Relaxed structures: RbAlO2

Films of RbAlO2 with (110) faces were cut to different thicknesses. Each has the bulk's composition, and bare surfaces. Indices refer to the conventional cell of the ordered crystal (I-42d). The in-plane lattice was held at the bulk's, and all atoms relaxed.

RbAlO2 (I-42d), relaxed in r2SCAN+D3(BJ)-ATM:
{"group": "I-42d", "cell": {"a": 5.59, "c": 7.843}, "sites": [["Al", "4b", 0, 0, 0.5], ["O", "8d", 0.0716, 0.25, 0.625], ["Rb", "4a", 0, 0, 0]]}

The (110) surface of RbAlO2 (I-42d), 4.0 Å film, relaxed in HSE06:
8
Lattice="5.5991 0.0117 0 -0.0231 5.5991 0 0 0 16.3354" pbc="T T F"
Rb 2.786 2.869 6.742
O 5.58 1.723 6.887
Al 0.002 0.22 7.601
O 1.389 5.008 8.145
O 4.189 5.013 8.19
Al 2.802 0.226 8.734
O 2.78 1.717 9.448
Rb 5.586 2.875 9.594

The (110) surface of RbAlO2 (I-42d), 4.0 Å film, relaxed in PBEsol:
8
Lattice="5.5735 0.0001 0 -0.0346 5.5734 0 0 0 16.3354" pbc="T T F"
Rb 2.771 2.852 6.771
O 5.528 1.734 6.913
Al 0.006 0.221 7.607
O 1.388 4.947 8.108
O 4.175 4.947 8.228
Al 2.793 0.221 8.728
O 2.741 1.734 9.422
Rb -0.016 2.852 9.564

The (110) surface of RbAlO2 (I-42d), 4.0 Å film, relaxed in r2SCAN:
8
Lattice="5.5874 0.0016 0 -0.0332 5.5873 0 0 0 16.3354" pbc="T T F"
Rb 2.773 2.859 6.744
O 5.563 1.72 6.897
Al 0.003 0.217 7.599
O 1.38 4.984 8.135
O 4.174 4.985 8.2
Al 2.797 0.218 8.736
O 2.77 1.719 9.439
Rb 5.567 2.86 9.591

The (110) surface of RbAlO2 (I-42d), 4.0 Å film, relaxed in r2SCAN+D3(BJ)-ATM:
8
Lattice="5.5678 -0.0043 0 -0.0389 5.5677 0 0 0 16.3354" pbc="T T F"
Rb 2.761 2.845 6.739
O 5.531 1.712 6.89
Al 0.005 0.217 7.595
O 1.379 4.962 8.116
O 4.162 4.96 8.22
Al 2.789 0.215 8.741
O 2.747 1.714 9.446
Rb 5.545 2.843 9.596

The (110) surface of RbAlO2 (I-42d), 7.9 Å film, relaxed in HSE06:
16
Lattice="5.5991 0.0117 0 -0.0231 5.5991 0 0 0 20.2886" pbc="T T F"
O 5.574 1.813 6.701
Rb 2.766 2.624 6.678
Al 0.03 0.336 7.48
O 1.446 5.184 8.011
O 4.257 5.267 8.274
Rb 0.006 3.04 9.166
Al 2.753 5.476 9.162
O 2.662 1.496 9.827
O 2.65 4.296 10.461
Rb 0.018 0.24 11.123
Al 2.764 2.676 11.127
O 4.269 2.468 12.015
O 1.457 2.385 12.278
Al 0.019 3.135 12.809
O 5.562 4.613 13.587
Rb 2.754 5.423 13.611

The (110) surface of RbAlO2 (I-42d), 7.9 Å film, relaxed in PBEsol:
16
Lattice="5.5735 0.0001 0 -0.0346 5.5734 0 0 0 20.2886" pbc="T T F"
O 5.547 1.816 6.741
Rb 2.741 2.616 6.754
Al 0.048 0.328 7.498
O 1.462 5.103 7.965
O 4.257 5.225 8.35
Rb 0 3.014 9.183
Al 2.714 5.452 9.169
O 2.583 1.526 9.776
O 2.565 4.313 10.513
Rb 0.018 0.228 11.105
Al 2.731 2.665 11.119
O 4.275 2.439 11.939
O 1.479 2.316 12.324
Al 0.03 3.114 12.791
O 5.53 4.603 13.548
Rb 2.724 5.403 13.535

The (110) surface of RbAlO2 (I-42d), 7.9 Å film, relaxed in r2SCAN:
16
Lattice="5.5874 0.0016 0 -0.0332 5.5873 0 0 0 20.2886" pbc="T T F"
O 5.573 1.816 6.739
Rb 2.769 2.655 6.762
Al 0.021 0.325 7.477
O 1.407 5.156 8.054
O 4.212 5.212 8.231
Rb -0.013 3.02 9.199
Al 2.742 5.459 9.162
O 2.695 1.504 9.805
O 2.679 4.298 10.484
Rb 0.003 0.227 11.09
Al 2.759 2.665 11.127
O 4.229 2.419 12.057
O 1.424 2.362 12.235
Al 0.004 3.119 12.811
O 5.556 4.61 13.55
Rb 2.752 5.448 13.526

The (110) surface of RbAlO2 (I-42d), 7.9 Å film, relaxed in r2SCAN+D3(BJ)-ATM:
16
Lattice="5.5678 -0.0043 0 -0.0389 5.5677 0 0 0 20.2886" pbc="T T F"
O 5.551 1.802 6.735
Rb 2.755 2.649 6.767
Al 0.028 0.32 7.478
O 1.411 5.123 8.033
O 4.206 5.195 8.263
Rb -0.018 2.999 9.201
Al 2.721 5.441 9.164
O 2.658 1.51 9.792
O 2.639 4.294 10.496
Rb 0.001 0.215 11.087
Al 2.74 2.657 11.124
O 4.225 2.411 12.026
O 1.431 2.339 12.256
Al 0.008 3.104 12.811
Rb 2.736 5.433 13.522
O 5.532 4.586 13.553

The (110) surface of RbAlO2 (I-42d), 11.9 Å film, relaxed in HSE06:
24
Lattice="5.5991 0.0117 0 -0.0231 5.5991 0 0 0 24.2418" pbc="T T F"
Rb 2.748 2.637 6.624
O -0.004 1.807 6.68
Al 0.095 0.359 7.49
O 1.535 5.184 7.923
O 4.357 5.37 8.403
Al 2.767 5.526 9.142
Rb 5.568 3.01 9.212
O 2.553 1.528 9.823
O 2.637 4.354 10.443
Al 2.725 2.729 11.107
Rb 0.029 0.053 11.19
O 4.243 2.5 11.955
O 1.443 2.494 12.287
Rb 2.828 0.059 13.052
Al 5.524 2.735 13.135
O 5.436 4.359 13.799
O 5.352 1.534 14.418
Rb 2.768 3.004 15.029
Al 5.566 5.532 15.099
O 1.557 5.364 15.838
O 4.334 5.19 16.319
Al 2.895 0.365 16.752
O 2.796 1.812 17.562
Rb 5.547 2.643 17.617

The (110) surface of RbAlO2 (I-42d), 11.9 Å film, relaxed in PBEsol:
24
Lattice="5.5735 0.0001 0 -0.0346 5.5734 0 0 0 24.2418" pbc="T T F"
O 0.009 1.828 6.728
Rb 2.732 2.631 6.706
Al 0.12 0.356 7.514
O 1.548 5.106 7.897
O 4.356 5.335 8.469
Rb 5.526 2.98 9.233
Al 2.738 5.498 9.152
O 2.484 1.547 9.781
O 2.586 4.356 10.487
Al 2.69 2.708 11.107
Rb 0.03 0.049 11.188
O 4.225 2.441 11.921
O 1.439 2.441 12.321
Rb 2.817 0.049 13.054
Al 5.476 2.708 13.135
O 5.373 4.356 13.755
O 5.271 1.547 14.461
Rb 2.739 2.98 15.008
Al 5.524 5.498 15.089
O 1.57 5.335 15.773
O 4.335 5.106 16.345
Al 2.906 0.357 16.727
O 2.796 1.828 17.514
Rb 5.519 2.631 17.536

The (110) surface of RbAlO2 (I-42d), 11.9 Å film, relaxed in r2SCAN:
24
Lattice="5.5874 0.0016 0 -0.0332 5.5873 0 0 0 24.2418" pbc="T T F"
O 0.008 1.819 6.714
Rb 2.759 2.659 6.709
Al 0.094 0.349 7.488
O 1.513 5.148 7.94
O 4.329 5.328 8.391
Al 2.751 5.51 9.142
Rb 5.544 2.981 9.24
O 2.564 1.537 9.801
O 2.634 4.356 10.463
Al 2.711 2.721 11.104
Rb 0.01 0.046 11.181
O 4.209 2.475 11.979
O 1.415 2.474 12.263
Rb 2.804 0.047 13.06
Al 5.505 2.722 13.138
O 5.427 4.356 13.779
O 5.358 1.538 14.441
Rb 2.751 2.981 15.002
Al 5.544 5.511 15.099
O 1.535 5.327 15.851
O 4.306 5.149 16.302
Al 2.888 0.35 16.754
O 2.802 1.82 17.528
Rb 5.553 2.66 17.533

The (110) surface of RbAlO2 (I-42d), 11.9 Å film, relaxed in r2SCAN+D3(BJ)-ATM:
24
Lattice="5.5678 -0.0043 0 -0.0389 5.5677 0 0 0 24.2418" pbc="T T F"
O 0.01 1.816 6.72
Rb 2.752 2.657 6.721
Al 0.1 0.346 7.491
O 1.51 5.119 7.934
O 4.316 5.306 8.408
Al 2.734 5.489 9.146
Rb 5.517 2.958 9.248
O 2.542 1.536 9.794
O 2.613 4.343 10.471
Al 2.694 2.708 11.105
Rb 0.007 0.042 11.181
O 4.191 2.456 11.972
O 1.407 2.458 12.269
Rb 2.791 0.04 13.06
Al 5.478 2.706 13.137
O 5.397 4.341 13.771
O 5.326 1.534 14.448
Rb 2.733 2.96 14.994
Al 5.518 5.486 15.096
O 1.533 5.308 15.834
O 4.294 5.116 16.308
Al 2.884 0.343 16.75
O 2.794 1.814 17.522
Rb 5.536 2.655 17.521

The (110) surface of RbAlO2 (I-42d), 15.8 Å film, relaxed in HSE06:
32
Lattice="5.5991 0.0117 0 -0.0231 5.5991 0 0 0 28.195" pbc="T T F"
Rb 2.763 2.649 6.609
O 0.013 1.828 6.668
Al 0.105 0.384 7.482
O 1.541 5.199 7.912
O 4.362 5.405 8.396
Al 2.77 5.532 9.139
Rb -0.004 3.033 9.197
O 2.532 1.519 9.844
O 2.655 4.342 10.421
Al 2.751 2.727 11.108
Rb 0.012 0.093 11.178
O 4.292 2.509 11.918
O 1.501 2.552 12.333
Al 5.547 2.784 13.113
Rb 2.751 5.514 13.115
O 5.395 4.404 13.779
O 5.407 1.605 14.416
Rb 2.762 2.714 15.08
Al 5.535 5.583 15.082
O 1.49 5.352 15.862
O 4.28 5.308 16.277
Rb 0 2.892 17.017
Al 2.739 5.527 17.087
O 2.667 1.543 17.774
O 2.521 4.318 18.351
Rb 0.008 0.233 18.998
Al 2.782 2.733 19.056
O 4.374 2.605 19.799
O 1.553 2.4 20.283
Al 0.094 3.183 20.713
O 0.001 4.628 21.527
Rb 2.751 5.449 21.586

The (110) surface of RbAlO2 (I-42d), 15.8 Å film, relaxed in PBEsol:
32
Lattice="5.5735 0.0001 0 -0.0346 5.5734 0 0 0 28.195" pbc="T T F"
O 0.032 1.849 6.716
Rb 2.751 2.645 6.695
Al 0.134 0.382 7.512
O 1.558 5.122 7.895
O 4.364 5.375 8.467
Rb -0.019 3.013 9.218
Al 2.744 5.509 9.156
O 2.462 1.544 9.805
O 2.611 4.353 10.477
Al 2.721 2.711 11.113
Rb 0.016 0.073 11.185
O 4.283 2.447 11.879
O 1.506 2.508 12.376
Al 5.502 2.747 13.113
Rb 2.722 5.502 13.123
O 5.317 4.382 13.751
O 5.334 1.595 14.444
Rb 2.739 2.715 15.072
Al 5.484 5.534 15.082
O 1.489 5.295 15.819
O 4.266 5.233 16.316
Rb -0.002 2.86 17.01
Al 2.704 5.497 17.082
O 2.628 1.566 17.718
O 2.444 4.331 18.39
Rb -0.001 0.227 18.977
Al 2.761 2.723 19.039
O 4.382 2.589 19.728
O 1.575 2.335 20.3
Al 0.117 3.169 20.683
O 0.015 4.635 21.479
Rb 2.734 5.431 21.5

The (110) surface of RbAlO2 (I-42d), 15.8 Å film, relaxed in r2SCAN:
32
Lattice="5.5874 0.0016 0 -0.0332 5.5873 0 0 0 28.195" pbc="T T F"
O 0.027 1.841 6.702
Rb 2.774 2.672 6.696
Al 0.108 0.373 7.481
O 1.523 5.162 7.926
O 4.339 5.368 8.389
Al 2.755 5.517 9.139
Rb 5.568 3.014 9.223
O 2.536 1.53 9.818
O 2.651 4.347 10.442
Al 2.737 2.72 11.105
Rb 0.005 0.08 11.172
O 4.263 2.481 11.932
O 1.479 2.531 12.316
Al 5.525 2.763 13.113
Rb 2.73 5.511 13.122
O 5.381 4.388 13.77
O 5.398 1.594 14.425
Rb 2.747 2.718 15.073
Al 5.509 5.557 15.082
O 1.463 5.325 15.879
O 4.247 5.275 16.263
Rb -0.012 2.874 17.023
Al 2.72 5.514 17.09
O 2.667 1.553 17.753
O 2.519 4.324 18.377
Rb 5.584 0.22 18.972
Al 2.771 2.724 19.056
O 4.355 2.574 19.806
O 1.54 2.368 20.269
Al 0.091 3.167 20.714
O 0.011 4.635 21.493
Rb 2.757 5.465 21.499

The (110) surface of RbAlO2 (I-42d), 15.8 Å film, relaxed in r2SCAN+D3(BJ)-ATM:
32
Lattice="5.5678 -0.0043 0 -0.0389 5.5677 0 0 0 28.195" pbc="T T F"
O 0.031 1.835 6.71
Rb 2.768 2.667 6.712
Al 0.115 0.369 7.491
O 1.521 5.131 7.929
O 4.327 5.348 8.413
Al 2.739 5.499 9.149
Rb 5.539 2.988 9.234
O 2.513 1.535 9.812
O 2.633 4.341 10.462
Al 2.721 2.711 11.109
Rb 0.004 0.07 11.18
O 4.248 2.458 11.925
O 1.474 2.516 12.327
Al 5.499 2.744 13.114
Rb 2.712 5.496 13.128
O 5.346 4.365 13.767
O 5.366 1.582 14.428
Rb 2.732 2.713 15.067
Al 5.479 5.527 15.081
O 1.454 5.3 15.868
O 4.229 5.242 16.27
Rb -0.015 2.853 17.015
Al 2.701 5.495 17.086
O 2.653 1.557 17.733
O 2.493 4.319 18.383
Rb 5.558 0.205 18.961
Al 2.759 2.715 19.046
O 4.347 2.564 19.782
O 1.541 2.347 20.266
Al 0.096 3.153 20.704
O 0.012 4.619 21.485
Rb 2.749 5.451 21.483
